Trigonal V2Nb2Ge3 from first principles

This crystal was derived from Ti2Nb2C3 (R-3m; itself made from Nb4C3 by substitution) by replacing C by Ge, then replacing Ti by V.

r2SCAN: meta-GGA DFT (VASP), gave the structure
PBEsol: plane-wave DFT (VASP), relaxed for itself
MACE-MPA-0: machine-learned potential, relaxed for itself

Computing times, on virtual CPUs of a shared Intel Xeon server
Method | k-points | One run
r2SCAN (VASP) | 11×11×11 | not given
r2SCAN (GPAW) | 11×11×11 | 27 min on 8 CPUs
PBEsol (VASP) | 11×11×11 | not given
MACE-MPA-0 | n/a | under 1 s on 1 CPU
One run is the wall time to compute the 7-atom cell from scratch, at fixed geometry with those k-points, plus any analysis of its bands, orbitals and charges, which differs between methods.

The cell's proportions changed by 29% as it relaxed. A machine-learned potential finds that this structure, once disturbed, distorts and gains at least 62 meV per atom. Bulk V2Nb2Ge3 was computed without spin, since parallel spins gain little or nothing in it. At its relaxed geometry under PBEsol, an antiparallel start keeps its moments and ends about 5 meV per magnetic atom lower, which may be the k-mesh's error, so whether it is magnetic is left open. The density of states is a broadened average over interpolated bands, and can be 20% or more from the value at the Fermi level itself. A review of the runs doubts the volume per atom, density of states and formation energy from r2SCAN (VASP), as the run may have ended in a false, metastable or unconverged electronic or spin state.

{"space_group": "R-3m (No. 166, hexagonal axes)", "abc_angstrom": [4.204, 4.204, 22.695], "angles": [90, 90, 120], "sites": [["Ge", "6c", 0, 0, 0.2473], ["Ge", "3a", 0, 0, 0], ["V", "6c", 0, 0, 0.3645], ["Nb", "6c", 0, 0, 0.129]]}

Method | Formation energy (eV/atom) | Volume per atom (Å³) | Density of states at E_F (states/eV per atom)
r2SCAN | 0.029 | 16.54 | 0.65
PBEsol | 0.007 | 16.12 | 0.74
MACE-MPA-0 | 0.041 | 16.86 | n/a

It has no band gap in r2SCAN, and the states at the Fermi level are mainly V d and Nb d.

At 0 K, MACE-MPA-0 finds it unstable against strain. In r2SCAN it is unstable against its elements.